Relaxed structures: Pb6SSe2Te3

In Pb6SSe2Te3, every Pb atom was replaced by Cd or Sn. Each began in the structure of Pb6SSe2Te3, and the atoms and the lattice relaxed within its symmetry.

Cd6SSe2Te3 (C2), unstable to distortion according to a learned potential, relaxed in PBE (GPAW):
{"group": "C2", "cell": {"a": 7.176, "b": 12.911, "c": 7.245, "beta": 110.02}, "sites": [["Cd", "4c", 0.2307, 0.7601, 0.7652], ["Cd", "4c", 0.238, 0.0674, 0.7411], ["Cd", "4c", 0.2492, 0.9075, 0.244], ["S", "2a", 0, 0.7853, 0], ["Se", "2a", 0, 0.435, 0], ["Se", "2b", 0, 0.9003, 0.5], ["Te", "2a", 0, 0.1065, 0], ["Te", "2b", 0, 0.2371, 0.5], ["Te", "2b", 0, 0.5659, 0.5]]}

Sn6SSe2Te3 (C2), held on the lattice of Pb6SSe2Te3, relaxed in PBE (GPAW):
{"group": "C2", "cell": {"a": 7.774, "b": 13.613, "c": 7.782, "beta": 109.65}, "sites": [["S", "2a", 0, 0.7736, 0], ["Se", "2a", 0, 0.4255, 0], ["Se", "2b", 0, 0.9289, 0.5], ["Sn", "4c", 0.2376, 0.9008, 0.2245], ["Sn", "4c", 0.2419, 0.749, 0.756], ["Sn", "4c", 0.2453, 0.0641, 0.7394], ["Te", "2a", 0, 0.0961, 0], ["Te", "2b", 0, 0.254, 0.5], ["Te", "2b", 0, 0.5942, 0.5]]}
